Relaxed structures: La4NiO8

Shear strain was applied to La4NiO8 between [010] and [001]. The strain is the decrease of the right angle between them, in hundredths of a radian. Indices refer to the conventional cell of the ordered crystal (Cmmm). Only the atoms relaxed in the strained cells.

La4NiO8 (Cmmm), unstable to distortion according to a learned potential, relaxed in r2SCAN (VASP):
{"group": "Cmmm", "cell": {"a": 5.304, "b": 12.704, "c": 5.307}, "sites": [["La", "4i", 0, 0.1335, 0], ["La", "4j", 0, 0.3674, 0.5], ["Ni", "2d", 0, 0, 0.5], ["O", "4i", 0, 0.3123, 0], ["O", "4j", 0, 0.1575, 0.5], ["O", "8o", 0.2491, 0, 0.262]]}

La4NiO8 (Cmmm), +1.5% shear strain between [010] and [001], relaxed in r2SCAN (VASP):
{"group": "C2/m", "cell": {"a": 12.704, "b": 5.304, "c": 5.307, "beta": 90.86}, "sites": [["La", "4i", 0.1325, 0, 0.0033], ["La", "4i", 0.133, 0.5, 0.519], ["Ni", "2c", 0, 0, 0.5], ["O", "4i", 0.1569, 0, 0.5116], ["O", "4i", 0.1891, 0.5, 0.9526], ["O", "8j", 0.0029, 0.2481, 0.2607]]}

La4NiO8 (Cmmm), +1.5% shear strain between [010] and [001], relaxed in PBEsol (Quantum ESPRESSO):
{"group": "C2/m", "cell": {"a": 12.606, "b": 5.267, "c": 5.26, "beta": 90.86}, "sites": [["La", "4i", 0.1324, 0, 0.0029], ["La", "4i", 0.1335, 0.5, 0.5172], ["Ni", "2c", 0, 0, 0.5], ["O", "4i", 0.1576, 0, 0.5101], ["O", "4i", 0.1882, 0.5, 0.9549], ["O", "8j", 0.0027, 0.2499, 0.2593]]}

La4NiO8 (Cmmm), +3% shear strain between [010] and [001], relaxed in r2SCAN (VASP):
{"group": "C2/m", "cell": {"a": 12.705, "b": 5.304, "c": 5.308, "beta": 91.72}, "sites": [["La", "4i", 0.1323, 0, 0.0039], ["La", "4i", 0.133, 0.5, 0.5184], ["Ni", "2c", 0, 0, 0.5], ["O", "4i", 0.157, 0, 0.5127], ["O", "4i", 0.1891, 0.5, 0.9533], ["O", "8j", 0.0024, 0.248, 0.2608]]}

La4NiO8 (Cmmm), +3% shear strain between [010] and [001], relaxed in PBEsol (Quantum ESPRESSO):
{"group": "C2/m", "cell": {"a": 12.607, "b": 5.267, "c": 5.26, "beta": 91.72}, "sites": [["La", "4i", 0.1323, 0, 0.0037], ["La", "4i", 0.1335, 0.5, 0.5168], ["Ni", "2c", 0, 0, 0.5], ["O", "4i", 0.1577, 0, 0.5113], ["O", "4i", 0.1882, 0.5, 0.9559], ["O", "8j", 0.0022, 0.2499, 0.2594]]}

La4NiO8 (Cmmm), +4.5% shear strain between [010] and [001], relaxed in r2SCAN (VASP):
{"group": "C2/m", "cell": {"a": 12.707, "b": 5.304, "c": 5.309, "beta": 92.58}, "sites": [["La", "4i", 0.1324, 0, 0.005], ["La", "4i", 0.133, 0.5, 0.5173], ["Ni", "2c", 0, 0, 0.5], ["O", "4i", 0.1575, 0, 0.5137], ["O", "4i", 0.1889, 0.5, 0.9569], ["O", "8j", 0.0016, 0.248, 0.261]]}

La4NiO8 (Cmmm), +4.5% shear strain between [010] and [001], relaxed in PBEsol (Quantum ESPRESSO):
{"group": "C2/m", "cell": {"a": 12.608, "b": 5.267, "c": 5.261, "beta": 92.58}, "sites": [["La", "4i", 0.1323, 0, 0.0047], ["La", "4i", 0.1335, 0.5, 0.5161], ["Ni", "2c", 0, 0, 0.5], ["O", "4i", 0.1581, 0, 0.5126], ["O", "4i", 0.188, 0.5, 0.9586], ["O", "8j", 0.0015, 0.2499, 0.2595]]}
